Relaxed structures: Mg2PbSnS4

In Mg2PbSnS4, every S atom was replaced by Se or Te. Each began in the structure of Mg2PbSnS4, and the atoms and the lattice relaxed within its symmetry.

Mg2PbSnS4 (P2/m), relaxed in HSE06 (VASP):
{"group": "P2/m", "cell": {"a": 6.761, "b": 3.905, "c": 6.91, "beta": 109.05}, "sites": [["Mg", "1a", 0, 0, 0], ["Mg", "1e", 0.5, 0.5, 0], ["Pb", "1g", 0.5, 0, 0.5], ["S", "2m", 0.2584, 0, 0.7835], ["S", "2n", 0.2353, 0.5, 0.214], ["Sn", "1f", 0, 0.5, 0.5]]}

Mg2PbSnS4 (P2/m), relaxed in r2SCAN (VASP):
{"group": "P2/m", "cell": {"a": 6.759, "b": 3.904, "c": 6.937, "beta": 108.96}, "sites": [["Mg", "1a", 0, 0, 0], ["Mg", "1e", 0.5, 0.5, 0], ["Pb", "1g", 0.5, 0, 0.5], ["S", "2m", 0.2585, 0, 0.7841], ["S", "2n", 0.2351, 0.5, 0.2134], ["Sn", "1f", 0, 0.5, 0.5]]}

Mg2PbSnSe4 (P2/m), relaxed in HSE06 (VASP):
{"group": "P2/m", "cell": {"a": 7.066, "b": 4.081, "c": 7.17, "beta": 109.19}, "sites": [["Mg", "1a", 0, 0, 0], ["Mg", "1e", 0.5, 0.5, 0], ["Pb", "1g", 0.5, 0, 0.5], ["Se", "2m", 0.2572, 0, 0.7803], ["Se", "2n", 0.2364, 0.5, 0.2172], ["Sn", "1f", 0, 0.5, 0.5]]}

Mg2PbSnSe4 (P2/m), relaxed in r2SCAN (VASP):
{"group": "P2/m", "cell": {"a": 7.069, "b": 4.082, "c": 7.197, "beta": 109.12}, "sites": [["Mg", "1a", 0, 0, 0], ["Mg", "1e", 0.5, 0.5, 0], ["Pb", "1g", 0.5, 0, 0.5], ["Se", "2m", 0.2574, 0, 0.7807], ["Se", "2n", 0.2362, 0.5, 0.2168], ["Sn", "1f", 0, 0.5, 0.5]]}

Mg2PbSnTe4 (P2/m), relaxed in HSE06 (VASP):
{"group": "P2/m", "cell": {"a": 7.579, "b": 4.379, "c": 7.613, "beta": 109.37}, "sites": [["Mg", "1a", 0, 0, 0], ["Mg", "1e", 0.5, 0.5, 0], ["Pb", "1g", 0.5, 0, 0.5], ["Sn", "1f", 0, 0.5, 0.5], ["Te", "2m", 0.2545, 0, 0.7736], ["Te", "2n", 0.2383, 0.5, 0.2236]]}

Mg2PbSnTe4 (P2/m), relaxed in r2SCAN (VASP):
{"group": "P2/m", "cell": {"a": 7.6, "b": 4.389, "c": 7.65, "beta": 109.32}, "sites": [["Mg", "1a", 0, 0, 0], ["Mg", "1e", 0.5, 0.5, 0], ["Pb", "1g", 0.5, 0, 0.5], ["Sn", "1f", 0, 0.5, 0.5], ["Te", "2m", 0.2548, 0, 0.7736], ["Te", "2n", 0.2381, 0.5, 0.2238]]}

Mg2PbSnSe4 (P2/m), held on the lattice of Mg2PbSnS4, relaxed in HSE06 (VASP):
{"group": "P2/m", "cell": {"a": 6.76, "b": 3.904, "c": 6.91, "beta": 109.04}, "sites": [["Mg", "1a", 0, 0, 0], ["Mg", "1e", 0.5, 0.5, 0], ["Pb", "1g", 0.5, 0, 0.5], ["Se", "2m", 0.2576, 0, 0.7821], ["Se", "2n", 0.2354, 0.5, 0.2152], ["Sn", "1f", 0, 0.5, 0.5]]}

Mg2PbSnSe4 (P2/m), held on the lattice of Mg2PbSnS4, relaxed in r2SCAN (VASP):
{"group": "P2/m", "cell": {"a": 6.759, "b": 3.903, "c": 6.937, "beta": 108.96}, "sites": [["Mg", "1a", 0, 0, 0], ["Mg", "1e", 0.5, 0.5, 0], ["Pb", "1g", 0.5, 0, 0.5], ["Se", "2m", 0.2577, 0, 0.7823], ["Se", "2n", 0.2352, 0.5, 0.2149], ["Sn", "1f", 0, 0.5, 0.5]]}
